Magnetic moments of CuCrSbO4 (Imma)

The starting structure is that of LiNiSbO4 (Imma), with Ni replaced by Cr, and Li replaced by Cu.

Method
VASP relaxed the atoms and the lattice in PBE+U, with PBE PAW potentials (O, Cr_pv, Cu, Sb), a 520 eV cutoff, Gaussian smearing of 0.05 eV, U = 3.7 eV on Cr d and 5×5×5 k-points along the computed cell's own vectors. r2SCAN was run once at that geometry, with no U, from the same starting spins. Its potential for Cr has the 3p shell in the core. The spins are collinear and spin–orbit coupling is left out, so no moment has an orbital part. An atom's moment is the part within a sphere round it, so the atoms' moments needn't add up to the cell's. In a test, such moments on V to Ni lay typically 0.2 to 0.4 μB from measured ordered moments. In a test, a search of spin orders like the one below ended with antiparallel spins for three in four known antiferromagnets, and with parallel ones for seven in eight ferromagnets.

Computing times, on virtual CPUs of a shared server
Method | k-points | Work | Runs | Total CPU time
PBE+U (VASP) | 5×5×5 | 1 cell of 14 atoms, relaxed | 7 | 2.9 h
r2SCAN (VASP) | 5×5×5 | 1 cell of 14 atoms, fixed geometry | 1 | 28 min
A total includes any relaxation, mostly from another method's geometry, and further runs for band edges, spin states, other properties or references, whose cells and meshes can differ.

A machine-learned potential finds that the relaxed structure, once disturbed, distorts and gains about 30 meV per atom or more. In a metal, r2SCAN tends to overstate moments. The PBE+U formation energy is against the pure elements, each relaxed by the same method but with no U on Cr. It includes the fitted corrections of Wang et al. (2021) that the Materials Project uses: −0.687 eV for each O and −1.999 eV for each Cr. In a test on known compounds, such values lay typically 0.05 eV per atom from measured enthalpies, and over 0.18 in one case of ten. It doesn't show whether the crystal is stable against other compounds.

Structure
The crystal is orthorhombic (Imma). Its 14-atom cell in JSON:
{"lattice_angstrom": [[-3.0449, 3.2585, 4.4194], [3.0449, -3.2585, 4.4194], [3.0449, 3.2585, -4.4194]], "species": ["O", "O", "O", "O", "O", "O", "O", "O", "Cr", "Cr", "Cu", "Cu", "Sb", "Sb"], "fractional": [[0.7676, 0.7795, 0.5119], [0.7676, 0.2556, 0.9881], [0.2324, 0.7444, 0.0119], [0.2324, 0.2205, 0.4881], [0.7821, 0.2437, 0.5384], [0.2053, 0.2437, 0.9616], [0.2179, 0.7563, 0.4616], [0.7947, 0.7563, 0.0384], [0.0, 0.0, 0.5], [0.0, 0.5, 0.0], [0.6036, 0.3536, 0.25], [0.3964, 0.6464, 0.75], [0.5, 0.0, 0.5], [0.0, 0.0, 0.0]]}

Spin moments in μB, in the same order of atoms:
PBE+U: −0.10 −0.10 −0.10 −0.10 −0.08 −0.08 −0.08 −0.08 2.95 2.95 −0.07 −0.07 −0.08 −0.08
r2SCAN: −0.13 −0.13 −0.13 −0.13 −0.08 −0.08 −0.08 −0.08 2.83 2.83 −0.07 −0.07 −0.12 −0.12

Results
Net spin moment of the 14-atom cell: PBE+U gives 4.99 μB, r2SCAN gives 4.52 μB
Formation energy: PBE+U gives −1.587 eV/atom
Volume: PBE+U gives 12.53 Å³ per atom

In PBE+U the state given has parallel spins, and no gap or one of under 0.1 eV. Its spins started with sizes of 4 μB on Cr and 1 μB on Cu. The crystal was first relaxed from a start with parallel spins, and two other patterns of signs were then tried at that geometry. The first state is the one given. The nearest other had antiparallel spins that cancel, and lay 19 meV per atom of Cr above it. An order that wasn't tried may lie lower. The relaxation kept the symmetry of the atoms and their starting spins. Any distortions of under 0.02 Å were then averaged out.